CoNi2CuSn4 (P3m1)

This crystal was derived from CoAu2CuSn4 (P3m1; itself made from SnCu by substitution) by replacing Au by Ni.

How was it computed?
The geometry is from r2SCAN (our DFT code, 500 eV cutoff) under symmetry constraints. Single-point runs followed with the hybrid HSE06 (our DFT code). Values from PBEsol (our DFT code) and the machine-learned potential PET-OMat-S follow a separate relaxation.

Computing times, on virtual CPUs of a shared AMD EPYC server
Method | k-points | One run
r2SCAN (our DFT code) | 11×11×4 | 2.3 min on 1 CPU
r2SCAN (GPAW) | 11×11×4 | not given
PBEsol (our DFT code) | 11×11×4 | 88 s on 1 CPU
MVS (VASP) | 11×11×4 | not given
r2SCAN+rVV10 (our DFT code) | 11×11×4 | 92 s on 1 CPU
HSE06 (our DFT code) | 9×9×3 | 83 s on 6 CPUs
HISS (our DFT code) | 9×9×3 | 94 s on 6 CPUs
PET-OMat-S | n/a | under 1 s on 1 CPU
One run is the wall time to compute the 8-atom cell from scratch, at fixed geometry with those k-points, plus any analysis of its bands, orbitals and charges, which differs between methods.

The properties listed below are for a state with no moment on Co or Ni. HSE06 tends to make a metal's bands too wide and its moments too large, so a GGA is often nearer to measurement. The density of states is a broadened average over interpolated bands, and can be 20% or more from the value at the Fermi level itself.

Where are the atoms?
Trigonal, P3m1 (No. 156), with a = 3.980 Å, c = 10.077 Å
Co 1a (0, 0, 0.7512)
Cu 1a (0, 0, 0.5000)
Sn 1b (1/3, 2/3, 0.1226), 1c (2/3, 1/3, 0.3649), 1b (1/3, 2/3, 0.6385), 1c (2/3, 1/3, 0.8742)
Ni 1a (0, 0, 0.9998), 1a (0, 0, 0.2488)

What does the calculation predict?
Property | r2SCAN | HSE06 | PBEsol | PET-OMat-S
Formation energy (eV/atom) | −0.063 | n/a | −0.185 | −0.136
Volume per atom (Å³) | 17.28 | n/a | 17.02 | 17.79
Bulk modulus (GPa) | n/a | n/a | n/a | 103
Density of states at E_F (states/eV per atom) | 0.56 | 0.42 | 0.59 | n/a

It has no band gap in r2SCAN. It has none in HSE06 or HISS either.

What is known of its stability?
At 0 K, PET-OMat-S finds no imaginary vibration in a supercell of 32 atoms.